Relaxed structures: HfMoSi

Films of HfMoSi with (001) faces were cut to different thicknesses. Each has the bulk's composition, and bare surfaces. Indices refer to the conventional cell of the ordered crystal (Pnma). The in-plane lattice was held at the bulk's, and all atoms relaxed.

The (001) surface of HfMoSi (Pnma), 4.1 Å film, relaxed in PBEsol (GPAW):
6
Lattice="6.9115 0 0 0 3.4612 0 0 0 15.7214" pbc="T T F"
Hf 0.36 0.865 6.672
Si 5.147 2.596 6.672
Mo 2.53 2.596 7.421
Mo 4.381 0.865 8.3
Si 1.765 0.865 9.05
Hf 6.551 2.596 9.05

The (001) surface of HfMoSi (Pnma), 8.1 Å film, relaxed in PBEsol (GPAW):
12
Lattice="6.9115 0 0 0 3.4612 0 0 0 19.788" pbc="T T F"
Hf 0.375 0.865 6.671
Si 5.172 2.596 6.712
Mo 2.505 2.596 7.409
Mo 4.337 0.865 8.323
Si 1.742 0.865 9.016
Hf 6.603 2.596 9.238
Hf 3.147 2.596 10.55
Si 5.198 0.865 10.772
Mo 0.881 0.865 11.465
Mo 5.961 2.596 12.379
Hf 3.831 0.865 13.117
Si 1.716 2.596 13.076

The (001) surface of HfMoSi (Pnma), 12.2 Å film, relaxed in PBEsol (GPAW):
18
Lattice="6.9115 0 0 0 3.4612 0 0 0 23.8545" pbc="T T F"
Hf 0.401 0.865 6.652
Si 5.196 2.596 6.716
Mo 2.555 2.596 7.397
Mo 4.372 0.865 8.34
Si 1.778 0.865 8.985
Hf 6.644 2.596 9.215
Hf 3.154 2.596 10.555
Si 5.242 0.865 10.79
Mo 0.928 0.865 11.423
Mo 5.984 2.596 12.432
Si 1.67 2.596 13.064
Hf 3.757 0.865 13.299
Hf 0.268 0.865 14.64
Si 5.133 2.596 14.87
Mo 2.539 2.596 15.514
Mo 4.356 0.865 16.458
Si 1.716 0.865 17.139
Hf 6.51 2.596 17.203

The (001) surface of HfMoSi (Pnma), 16.3 Å film, relaxed in PBEsol (GPAW):
24
Lattice="6.9115 0 0 0 3.4612 0 0 0 27.9211" pbc="T T F"
Hf 0.384 0.865 6.653
Si 5.179 2.596 6.708
Mo 2.535 2.596 7.401
Mo 4.355 0.865 8.336
Si 1.758 0.865 8.988
Hf 6.619 2.596 9.217
Hf 3.141 2.596 10.553
Si 5.22 0.865 10.788
Mo 0.898 0.865 11.423
Mo 5.971 2.596 12.437
Si 1.666 2.596 13.042
Hf 3.742 0.865 13.28
Hf 0.286 0.865 14.641
Si 5.122 2.596 14.879
Mo 2.515 2.596 15.484
Mo 4.354 0.865 16.498
Si 1.764 0.865 17.133
Hf 6.597 2.596 17.368
Hf 3.164 2.596 18.704
Si 5.214 0.865 18.933
Mo 0.899 0.865 19.585
Mo 5.991 2.596 20.52
Si 1.724 2.596 21.213
Hf 3.84 0.865 21.268
